Relaxed structures: Mg3N2

In Mg3N2, one Mg atom in 24 was replaced by Ru, Pd or Pt. All runs used one cell of 40 atoms, in which the atoms and the lattice relaxed.

Mg3N2 (Ia-3), relaxed in r2SCAN+D3(BJ):
{"group": "Ia-3", "cell": {"a": 9.879}, "sites": [["Mg", "48e", 0.1108, 0.1522, 0.6179], ["N", "8b", 0.25, 0.25, 0.25], ["N", "24d", 0, 0.25, 0.4692]]}

Ru substituting for Mg in Mg3N2 (Ia-3), 1 in 24, relaxed in HSE06 (doubtful: the result may have an error that comes from the set-up or the analysis):
40
Lattice="-4.9468 4.8719 4.9575 4.8589 -4.953 4.9506 5.0747 5.0809 -5.0386" pbc="T T T"
N 4.788 5.038 -2.522
Mg 6.124 1.586 -1.215
Mg 4.05 3.566 -1.241
Mg 3.487 6.195 -1.24
Mg 1.458 1.276 -1.077
N 7.438 0.378 -0.109
N 2.49 4.699 -0.104
N 4.988 2.538 0.249
N 0.075 7.484 0.246
Mg 3.489 1.207 1.026
Mg 1.074 3.444 1.034
Mg 8.341 -1.023 1.083
Mg 1.543 6.169 1.058
Mg -1.126 1.445 1.22
Mg 1.146 -1.09 1.507
Mg 6.211 1.121 1.493
Mg 3.823 3.869 1.475
Mg -1.119 6.067 1.461
N 2.505 2.483 2.407
N 0.331 4.973 2.418
N 2.566 7.464 2.39
N 7.34 -2.37 2.46
N 4.696 -0.001 2.469
Ru 6.339 -0.834 3.223
Mg 1.162 1.099 3.414
Mg -1.162 3.843 3.415
Mg 3.823 6.066 3.406
Mg 6.071 3.544 3.699
Mg 3.834 1.543 3.761
Mg 1.517 3.784 3.778
Mg 3.558 -1.205 3.888
N -0.013 2.456 4.609
N 4.78 -2.635 4.765
N 2.464 0.305 4.939
N -2.472 4.614 4.953
Mg 1.461 -1.213 6.033
Mg 1.008 1.445 6.09
Mg -1.149 3.346 6.098
N 2.382 -2.466 7.429
N 0.22 -0.043 7.394

Ru substituting for Mg in Mg3N2 (Ia-3), 1 in 24, relaxed in PBEsol (doubtful: the result may have an error that comes from the set-up or the analysis):
40
Lattice="-4.9558 4.8791 4.9694 4.8621 -4.9668 4.9632 5.0914 5.1025 -5.057" pbc="T T T"
N 4.795 5.061 -2.534
Mg 4.065 3.579 -1.251
Mg 6.134 1.602 -1.223
Mg 3.492 6.219 -1.246
Mg 1.471 1.281 -1.081
N 7.455 0.394 -0.114
N 2.488 4.702 -0.115
N 0.082 7.507 0.248
N 4.995 2.549 0.251
Mg 3.492 1.212 1.021
Mg 1.073 3.451 1.032
Mg 8.35 -1.017 1.079
Mg 1.554 6.187 1.051
Mg -1.123 1.454 1.223
Mg 1.147 -1.088 1.516
Mg 6.226 1.124 1.5
Mg 3.832 3.881 1.484
Mg -1.118 6.081 1.468
N 2.511 2.487 2.409
N 0.342 4.986 2.42
N 2.576 7.487 2.39
N 7.348 -2.367 2.463
N 4.707 -0.006 2.478
Ru 6.343 -0.847 3.234
Mg 1.164 1.099 3.415
Mg -1.163 3.858 3.416
Mg 3.833 6.08 3.401
Mg 6.078 3.551 3.702
Mg 3.847 1.552 3.769
Mg 1.528 3.794 3.79
Mg 3.562 -1.207 3.901
N -0.012 2.464 4.612
N 4.788 -2.643 4.767
N 2.467 0.312 4.949
N -2.478 4.616 4.965
Mg 1.465 -1.217 6.041
Mg 1.001 1.451 6.103
Mg -1.148 3.342 6.113
N 2.381 -2.474 7.445
N 0.223 -0.047 7.41

Ru substituting for Mg in Mg3N2 (Ia-3), 1 in 24, relaxed in r2SCAN (doubtful: the result may have an error that comes from the set-up or the analysis):
40
Lattice="-4.9529 4.879 4.9635 4.8657 -4.9624 4.9597 5.0794 5.0891 -5.0469" pbc="T T T"
N 4.792 5.047 -2.528
Mg 6.129 1.588 -1.215
Mg 4.055 3.572 -1.242
Mg 3.484 6.203 -1.249
Mg 1.461 1.276 -1.079
N 7.448 0.38 -0.11
N 2.497 4.704 -0.096
N 4.992 2.542 0.25
N 0.075 7.494 0.246
Mg 3.491 1.209 1.027
Mg 1.075 3.45 1.033
Mg 8.346 -1.023 1.09
Mg 1.546 6.18 1.061
Mg -1.126 1.449 1.219
Mg 1.147 -1.092 1.51
Mg 6.221 1.118 1.5
Mg 3.829 3.872 1.481
Mg -1.119 6.073 1.46
N 2.507 2.485 2.41
N 0.333 4.98 2.42
N 2.568 7.476 2.393
N 7.353 -2.382 2.465
N 4.692 0.001 2.471
Ru 6.347 -0.838 3.23
Mg 1.162 1.1 3.419
Mg -1.162 3.849 3.419
Mg 3.826 6.075 3.407
Mg 6.078 3.548 3.704
Mg 3.836 1.546 3.767
Mg 1.52 3.789 3.783
Mg 3.565 -1.207 3.894
N -0.012 2.46 4.616
N 4.789 -2.64 4.769
N 2.467 0.306 4.947
N -2.476 4.619 4.959
Mg 1.464 -1.216 6.041
Mg 1.008 1.445 6.099
Mg -1.151 3.349 6.107
N 2.387 -2.469 7.438
N 0.222 -0.045 7.407

Ru substituting for Mg in Mg3N2 (Ia-3), 1 in 24, relaxed in r2SCAN+D3(BJ) (doubtful: the result may have an error that comes from the set-up or the analysis):
40
Lattice="-4.9276 4.8534 4.936 4.8418 -4.9371 4.9338 5.0518 5.0613 -5.0196" pbc="T T T"
N 4.767 5.02 -2.515
Mg 6.096 1.58 -1.211
Mg 4.034 3.551 -1.237
Mg 3.467 6.171 -1.237
Mg 1.455 1.268 -1.073
N 7.41 0.376 -0.108
N 2.488 4.679 -0.09
N 4.967 2.526 0.249
N 0.074 7.454 0.243
Mg 3.472 1.203 1.019
Mg 1.069 3.432 1.032
Mg 8.305 -1.022 1.083
Mg 1.538 6.148 1.053
Mg -1.119 1.441 1.215
Mg 1.144 -1.083 1.501
Mg 6.188 1.111 1.491
Mg 3.806 3.854 1.473
Mg -1.115 6.039 1.452
N 2.492 2.471 2.397
N 0.331 4.953 2.407
N 2.553 7.436 2.381
N 7.32 -2.376 2.453
N 4.663 0.002 2.455
Ru 6.312 -0.836 3.215
Mg 1.159 1.092 3.399
Mg -1.159 3.832 3.4
Mg 3.805 6.04 3.388
Mg 3.817 1.537 3.745
Mg 6.042 3.526 3.683
Mg 1.511 3.766 3.766
Mg 3.542 -1.202 3.875
N -0.012 2.447 4.591
N 4.766 -2.624 4.744
N 2.454 0.302 4.919
N -2.465 4.595 4.931
Mg 1.457 -1.211 6.005
Mg 1.003 1.437 6.068
Mg -1.143 3.332 6.075
N 2.376 -2.457 7.398
N 0.222 -0.045 7.366

Pd substituting for Mg in Mg3N2 (Ia-3), 1 in 24, relaxed in HSE06 (doubtful: the result may have an error that comes from the set-up or the analysis):
40
Lattice="-4.9875 4.9154 4.9174 4.9507 -4.9912 4.9568 5.0242 5.028 -4.9933" pbc="T T T"
N 4.721 4.99 -2.497
N 2.558 2.516 -2.422
Mg 6.126 1.531 -1.193
Mg 3.963 3.483 -1.188
Mg 3.488 6.158 -1.179
Mg 1.47 1.245 -1.063
N 2.55 4.639 -0.074
N 7.461 0.302 -0.039
N 0.018 7.46 0.249
N 5.012 2.485 0.28
Mg 3.463 1.184 1.045
Mg 1.09 3.433 1.043
Mg 1.513 6.133 1.027
Mg -1.14 1.463 1.197
Mg 1.165 -1.114 1.522
Mg 6.176 1.107 1.488
Mg 3.839 3.826 1.487
Mg -1.142 6.061 1.468
N 4.595 0.035 2.438
N 2.487 2.479 2.421
N 0.315 4.948 2.402
N 2.518 7.427 2.396
N -2.501 2.473 2.473
Pd 6.283 -0.876 3.19
Mg 1.166 1.084 3.416
Mg -1.18 3.844 3.398
Mg 3.808 6.036 3.404
Mg 6.092 3.474 3.727
Mg 3.83 1.525 3.762
Mg 1.5 3.772 3.779
Mg 3.566 -1.214 3.884
N -0.008 2.454 4.614
N 4.871 -2.629 4.732
N 2.491 0.294 4.945
N -2.507 4.624 4.916
Mg 1.507 -1.211 6.03
Mg 3.444 3.783 6.017
Mg 1.072 1.478 6.103
Mg -1.157 3.376 6.074
N 0.276 -0.043 7.389

Pd substituting for Mg in Mg3N2 (Ia-3), 1 in 24, relaxed in PBEsol (doubtful: the result may have an error that comes from the set-up or the analysis):
40
Lattice="-5.0064 4.9443 4.929 4.9586 -5.0141 4.9511 5.0343 5.0421 -4.9987" pbc="T T T"
N 4.719 5.009 -2.502
N 2.58 2.494 -2.425
Mg 6.128 1.537 -1.198
Mg 3.961 3.494 -1.188
Mg 3.476 6.178 -1.179
Mg 1.488 1.239 -1.061
N 2.54 4.659 -0.08
N 7.477 0.308 -0.048
N 5.016 2.492 0.287
N 0.01 7.5 0.261
Mg 3.468 1.193 1.047
Mg 1.09 3.459 1.026
Mg 1.513 6.161 1.018
Mg -1.134 1.477 1.196
Mg 1.165 -1.116 1.534
Mg 6.192 1.102 1.503
Mg 3.838 3.846 1.492
Mg -1.148 6.085 1.484
N 2.48 2.493 2.418
N 0.319 4.968 2.402
N 2.512 7.462 2.405
N 4.597 0.047 2.463
N -2.505 2.494 2.476
Pd 6.259 -0.938 3.132
Mg 1.159 1.092 3.412
Mg -1.184 3.867 3.4
Mg 3.805 6.059 3.392
Mg 6.094 3.478 3.727
Mg 3.828 1.545 3.766
Mg 1.502 3.793 3.782
Mg 3.566 -1.213 3.892
N -0.013 2.469 4.613
N 4.887 -2.643 4.707
N 2.488 0.301 4.944
N -2.512 4.642 4.936
Mg 1.505 -1.213 6.025
Mg 3.426 3.801 6.022
Mg 1.066 1.494 6.111
Mg -1.159 3.386 6.088
N 0.276 -0.042 7.397

Pd substituting for Mg in Mg3N2 (Ia-3), 1 in 24, relaxed in r2SCAN (doubtful: the result may have an error that comes from the set-up or the analysis):
40
Lattice="-4.9979 4.9338 4.9255 4.9588 -5.0045 4.9573 5.0257 5.0324 -4.9962" pbc="T T T"
N 4.718 4.998 -2.5
N 2.576 2.492 -2.427
Mg 6.126 1.529 -1.192
Mg 3.955 3.489 -1.184
Mg 3.481 6.167 -1.18
Mg 1.476 1.24 -1.065
N 2.555 4.658 -0.06
N 7.469 0.299 -0.041
N 5.012 2.487 0.284
N 0.012 7.479 0.254
Mg 3.463 1.189 1.048
Mg 1.092 3.45 1.036
Mg 1.512 6.15 1.031
Mg -1.139 1.469 1.196
Mg 1.165 -1.116 1.527
Mg 6.184 1.1 1.499
Mg 3.84 3.833 1.494
Mg -1.144 6.072 1.471
N 4.583 0.045 2.447
N 2.482 2.486 2.423
N 0.314 4.959 2.405
N 2.513 7.446 2.406
N -2.503 2.486 2.474
Pd 6.272 -0.905 3.16
Mg 1.162 1.09 3.419
Mg -1.182 3.856 3.404
Mg 3.805 6.05 3.404
Mg 6.096 3.476 3.732
Mg 3.826 1.533 3.766
Mg 1.499 3.783 3.782
Mg 3.569 -1.215 3.888
N -0.011 2.463 4.62
N 4.884 -2.636 4.724
N 2.49 0.294 4.947
N -2.511 4.637 4.928
Mg 1.507 -1.213 6.033
Mg 3.437 3.791 6.027
Mg 1.072 1.482 6.11
Mg -1.16 3.388 6.085
N 0.277 -0.041 7.4

Pd substituting for Mg in Mg3N2 (Ia-3), 1 in 24, relaxed in r2SCAN+D3(BJ) (doubtful: the result may have an error that comes from the set-up or the analysis):
40
Lattice="-4.9693 4.9019 4.897 4.9323 -4.9767 4.9351 4.9996 5.007 -4.9719" pbc="T T T"
N 4.695 4.97 -2.488
N 2.561 2.483 -2.415
Mg 6.094 1.521 -1.188
Mg 3.944 3.47 -1.181
Mg 3.463 6.135 -1.174
Mg 1.468 1.237 -1.058
N 2.546 4.628 -0.059
N 7.431 0.298 -0.041
N 0.013 7.435 0.247
N 4.988 2.473 0.281
Mg 3.445 1.185 1.036
Mg 1.085 3.428 1.036
Mg 1.505 6.114 1.021
Mg -1.131 1.459 1.192
Mg 1.161 -1.107 1.517
Mg 6.153 1.091 1.489
Mg 3.82 3.813 1.485
Mg -1.138 6.034 1.46
N 4.556 0.041 2.428
N 2.471 2.471 2.41
N 0.313 4.929 2.391
N 2.502 7.402 2.39
N -2.49 2.47 2.46
Pd 6.242 -0.884 3.162
Mg 1.159 1.079 3.401
Mg -1.177 3.835 3.384
Mg 3.786 6.012 3.386
Mg 3.81 1.521 3.744
Mg 6.061 3.456 3.71
Mg 1.491 3.757 3.765
Mg 3.549 -1.211 3.87
N -0.01 2.447 4.595
N 4.857 -2.621 4.706
N 2.478 0.29 4.921
N -2.498 4.608 4.897
Mg 1.501 -1.21 6
Mg 3.42 3.766 5.994
Mg 1.065 1.474 6.08
Mg -1.151 3.365 6.052
N 0.276 -0.043 7.36

Pt substituting for Mg in Mg3N2 (Ia-3), 1 in 24, relaxed in HSE06 (doubtful: the result may have an error that comes from the set-up or the analysis):
40
Lattice="-4.9798 4.8927 4.9186 4.9324 -4.9882 4.9668 5.0404 5.0488 -5.0141" pbc="T T T"
N 4.736 5.001 -2.508
N 2.562 2.539 -2.407
Mg 6.136 1.545 -1.211
Mg 3.978 3.493 -1.195
Mg 3.487 6.158 -1.208
Mg 1.473 1.257 -1.065
N 7.471 0.321 -0.064
N 2.559 4.62 -0.096
N 0.034 7.461 0.237
N 5.025 2.491 0.272
Mg 3.472 1.191 1.028
Mg 1.096 3.428 1.031
Mg 1.524 6.124 1.01
Mg 8.405 -1.104 1.114
Mg -1.128 1.453 1.204
Mg 1.154 -1.116 1.524
Mg 6.203 1.131 1.464
Mg 3.848 3.828 1.476
Mg -1.132 6.063 1.467
N 4.595 0.026 2.429
N 2.501 2.468 2.415
N 0.326 4.942 2.392
N 2.534 7.423 2.379
N -2.489 2.477 2.467
Pt 6.227 -0.812 3.165
Mg 1.162 1.076 3.423
Mg -1.169 3.833 3.395
Mg 3.822 6.03 3.395
Mg 6.096 3.484 3.718
Mg 3.825 1.53 3.774
Mg 1.511 3.765 3.77
Mg 3.548 -1.23 3.902
N -0.006 2.444 4.609
N 4.853 -2.642 4.753
N 2.491 0.293 4.948
N -2.499 4.605 4.921
Mg 1.5 -1.208 6.041
Mg 1.07 1.487 6.115
Mg -1.168 3.338 6.068
N 0.271 -0.051 7.392

Pt substituting for Mg in Mg3N2 (Ia-3), 1 in 24, relaxed in PBEsol (doubtful: the result may have an error that comes from the set-up or the analysis):
40
Lattice="-4.9916 4.9026 4.928 4.9406 -5.0031 4.9776 5.0536 5.0652 -5.0284" pbc="T T T"
N 4.741 5.017 -2.517
N 2.569 2.547 -2.411
Mg 6.147 1.555 -1.217
Mg 3.996 3.5 -1.201
Mg 3.484 6.173 -1.214
Mg 1.484 1.261 -1.066
N 7.491 0.331 -0.069
N 2.562 4.62 -0.103
N 0.034 7.484 0.241
N 5.038 2.497 0.277
Mg 3.479 1.194 1.023
Mg 1.096 3.437 1.026
Mg 1.53 6.138 0.998
Mg 8.41 -1.104 1.116
Mg -1.124 1.461 1.206
Mg 1.155 -1.116 1.533
Mg 6.219 1.128 1.473
Mg 3.857 3.839 1.482
Mg -1.133 6.076 1.475
N 4.597 0.025 2.435
N 2.506 2.472 2.417
N 0.335 4.952 2.393
N 2.54 7.441 2.38
N -2.494 2.485 2.47
Pt 6.223 -0.821 3.166
Mg 1.162 1.075 3.425
Mg -1.171 3.845 3.396
Mg 3.829 6.041 3.39
Mg 6.103 3.487 3.721
Mg 3.835 1.539 3.782
Mg 1.519 3.773 3.779
Mg 3.555 -1.233 3.914
N -0.007 2.45 4.609
N 4.864 -2.651 4.753
N -2.505 4.609 4.931
N 2.495 0.299 4.958
Mg 1.507 -1.212 6.048
Mg 1.066 1.501 6.129
Mg -1.168 3.336 6.08
N 0.277 -0.053 7.406

Pt substituting for Mg in Mg3N2 (Ia-3), 1 in 24, relaxed in r2SCAN (doubtful: the result may have an error that comes from the set-up or the analysis):
40
Lattice="-4.9862 4.9008 4.9252 4.9393 -4.9979 4.9755 5.0442 5.056 -5.0223" pbc="T T T"
N 4.737 5.008 -2.513
N 2.573 2.531 -2.413
Mg 6.141 1.546 -1.211
Mg 3.981 3.498 -1.195
Mg 3.483 6.165 -1.214
Mg 1.475 1.258 -1.068
N 7.481 0.321 -0.065
N 2.571 4.629 -0.084
N 0.033 7.473 0.237
N 5.03 2.493 0.274
Mg 3.474 1.193 1.027
Mg 1.098 3.437 1.028
Mg 1.526 6.134 1.011
Mg 8.409 -1.108 1.121
Mg -1.127 1.455 1.204
Mg 1.154 -1.118 1.527
Mg 6.211 1.127 1.47
Mg 3.854 3.831 1.482
Mg -1.131 6.068 1.466
N 4.585 0.03 2.429
N 2.502 2.47 2.419
N 0.328 4.948 2.394
N 2.535 7.434 2.383
N -2.491 2.483 2.468
Pt 6.225 -0.811 3.164
Mg 1.161 1.077 3.429
Mg -1.17 3.839 3.399
Mg 3.824 6.037 3.398
Mg 6.102 3.487 3.723
Mg 3.827 1.532 3.78
Mg 1.513 3.77 3.774
Mg 3.556 -1.233 3.909
N -0.007 2.448 4.614
N 4.861 -2.65 4.76
N -2.503 4.611 4.928
N 2.493 0.292 4.955
Mg 1.504 -1.212 6.05
Mg 1.07 1.49 6.126
Mg -1.169 3.342 6.077
N 0.274 -0.052 7.405

Pt substituting for Mg in Mg3N2 (Ia-3), 1 in 24, relaxed in r2SCAN+D3(BJ) (doubtful: the result may have an error that comes from the set-up or the analysis):
40
Lattice="-4.9604 4.8749 4.897 4.9154 -4.9723 4.9496 5.0162 5.0282 -4.9944" pbc="T T T"
N 4.712 4.981 -2.499
N 2.562 2.513 -2.398
Mg 6.108 1.536 -1.206
Mg 3.965 3.479 -1.19
Mg 3.465 6.134 -1.203
Mg 1.468 1.25 -1.06
N 7.442 0.316 -0.064
N 2.56 4.604 -0.08
N 0.031 7.432 0.234
N 5.005 2.478 0.273
Mg 3.456 1.189 1.017
Mg 1.091 3.418 1.026
Mg 1.517 6.102 1.003
Mg 8.366 -1.107 1.114
Mg -1.12 1.447 1.2
Mg 1.151 -1.109 1.518
Mg 6.179 1.117 1.463
Mg 3.832 3.813 1.475
Mg -1.128 6.033 1.457
N 4.558 0.03 2.415
N 2.488 2.456 2.405
N 0.325 4.921 2.381
N 2.521 7.394 2.371
N -2.478 2.47 2.454
Pt 6.193 -0.811 3.151
Mg 1.158 1.069 3.41
Mg -1.166 3.821 3.38
Mg 3.802 6.002 3.378
Mg 6.067 3.466 3.701
Mg 3.809 1.523 3.757
Mg 1.503 3.747 3.757
Mg 3.534 -1.227 3.889
N -0.006 2.435 4.589
N 4.838 -2.634 4.733
N 2.48 0.289 4.928
N -2.491 4.587 4.899
Mg 1.497 -1.207 6.014
Mg -1.16 3.325 6.045
Mg 1.064 1.482 6.094
N 0.274 -0.052 7.365
